Crystal record: Ta4NbWCN5 (Pm)

Ta4NbWCN5 was derived from Ta4Nb2CN5 (Pm; itself made from TaN by substitution) by replacing 50% of the Nb by W in an ordered pattern.

PBE: plane-wave DFT (VASP), gave the structure
PET-OMat-S: machine-learned potential, relaxed for itself

Computing times, on virtual CPUs of a shared server
Method | k-points | One run
PBE (VASP) | 6×10×3 | 3.4 min on 2 CPUs
r2SCAN (VASP) | 6×10×3 | 4.7 min on 4 CPUs
PET-OMat-S | n/a | under 1 s on 1 CPU
One run is the wall time to compute the 12-atom cell from scratch, at fixed geometry with those k-points, plus any analysis of its bands, orbitals and charges, which differs between methods.

The density of states is a broadened average over interpolated bands, and can be 20% or more from the value at the Fermi level itself. The formation energy's elemental references include diamond-cubic C.

Formation energy (eV/atom): PBE gives −0.952, PET-OMat-S gives −0.932
Volume per atom (Å³): PBE gives 11.54, PET-OMat-S gives 11.56
Bulk modulus (GPa): PET-OMat-S gives 307
Density of states within 0.4 eV of E_F (states/eV per atom): PBE gives 0.15

It has no band gap in PBE, and the states at the Fermi level are mainly Ta d and W d. Local-orbital PBEsol in the program SIESTA disagrees on the formation energy, giving −1.311 eV/atom.

At 0 K, PET-OMat-S finds no imaginary vibration in a supercell of 48 atoms. Its PBE energy of mixing from Ta4Nb2CN5 and Ta4W2CN5 in the Pm structure is −37 meV/atom.

The crystal is monoclinic, Pm (No. 6), with a = 5.212 Å, b = 2.913 Å, c = 9.123 Å, β = 90.0°. Its sites are C 1a (0.384, 0, 0.001); N 1a (0.813, 0, 0.805), 1a (0.304, 0, 0.693), 1a (0.303, 0, 0.306), 1a (0.809, 0, 0.194), 1a (0.892, 0, 0.500); W 1a (0.996, 0, 0.000); Nb 1b (0.499, 1/2, 0.834); Ta 1b (0.003, 1/2, 0.666), 1a (0.499, 0, 0.500), 1b (0.001, 1/2, 0.334), 1b (0.497, 1/2, 0.166).